Relaxed structures: Y2ZrO5

A uniaxial stress strained Y2ZrO5 along [001]. Positive strain is tensile. Indices refer to the conventional cell of the ordered crystal (Pnma). The atoms and the rest of the lattice relaxed, so that the only stress is the imposed one.

Y2ZrO5 (Pnma), +1% uniaxial strain along [001], relaxed in PBEsol (VASP):
{"group": "Pnma", "cell": {"a": 10.569, "b": 3.69, "c": 11.541}, "sites": [["O", "4c", 0.0003, 0.25, 0.605], ["O", "4c", 0.0184, 0.25, 0.15], ["O", "4c", 0.2342, 0.75, 0.0562], ["O", "4c", 0.2412, 0.75, 0.7339], ["O", "4c", 0.2413, 0.25, 0.8935], ["Y", "4c", 0.1294, 0.75, 0.5613], ["Y", "4c", 0.13, 0.75, 0.2284], ["Zr", "4c", 0.1607, 0.75, 0.8924]]}

Y2ZrO5 (Pnma), +2% uniaxial strain along [001], relaxed in PBEsol (VASP):
{"group": "Pnma", "cell": {"a": 10.549, "b": 3.678, "c": 11.655}, "sites": [["O", "4c", 0.001, 0.25, 0.6046], ["O", "4c", 0.0174, 0.25, 0.1514], ["O", "4c", 0.232, 0.75, 0.0555], ["O", "4c", 0.2409, 0.75, 0.7335], ["O", "4c", 0.2429, 0.25, 0.893], ["Y", "4c", 0.1296, 0.75, 0.228], ["Y", "4c", 0.1297, 0.75, 0.5612], ["Zr", "4c", 0.1615, 0.75, 0.8917]]}

Y2ZrO5 (Pnma), +3% uniaxial strain along [001], relaxed in PBEsol (VASP):
{"group": "Pnma", "cell": {"a": 10.53, "b": 3.666, "c": 11.769}, "sites": [["O", "4c", 0.0019, 0.25, 0.6041], ["O", "4c", 0.0164, 0.25, 0.1526], ["O", "4c", 0.2297, 0.75, 0.0548], ["O", "4c", 0.2407, 0.75, 0.7332], ["O", "4c", 0.2447, 0.25, 0.8924], ["Y", "4c", 0.1292, 0.75, 0.2275], ["Y", "4c", 0.13, 0.75, 0.5612], ["Zr", "4c", 0.1623, 0.75, 0.891]]}

Y2ZrO5 (Pnma), +3% uniaxial strain along [001], other dimensions held, relaxed in PBEsol (VASP):
{"group": "Pnma", "cell": {"a": 10.59, "b": 3.702, "c": 11.769}, "sites": [["O", "4c", 0.0022, 0.25, 0.6034], ["O", "4c", 0.0143, 0.25, 0.1541], ["O", "4c", 0.2301, 0.75, 0.0537], ["O", "4c", 0.2429, 0.75, 0.7321], ["O", "4c", 0.2442, 0.25, 0.8911], ["Y", "4c", 0.1287, 0.75, 0.2266], ["Y", "4c", 0.1299, 0.75, 0.5603], ["Zr", "4c", 0.1638, 0.75, 0.8894]]}
